Relaxed structures: Ta2Ir5Co

In Ta2Ir5Co, every Co atom was replaced by Mn, Fe or Rh. Each began in the structure of Ta2Ir5Co, and the atoms and the lattice relaxed within its symmetry.

Ta2Ir5Co (Amm2), relaxed in PBEsol (VASP):
{"group": "Amm2", "cell": {"a": 4.395, "b": 5.48, "c": 9.462}, "sites": [["Co", "2a", 0, 0, 0.4965], ["Ir", "2b", 0.5, 0, 0.1705], ["Ir", "4d", 0, 0.2466, 0.252], ["Ir", "4e", 0.5, 0.2413, 0.4181], ["Ta", "2a", 0, 0, 0.9997], ["Ta", "2b", 0.5, 0, 0.6642]]}
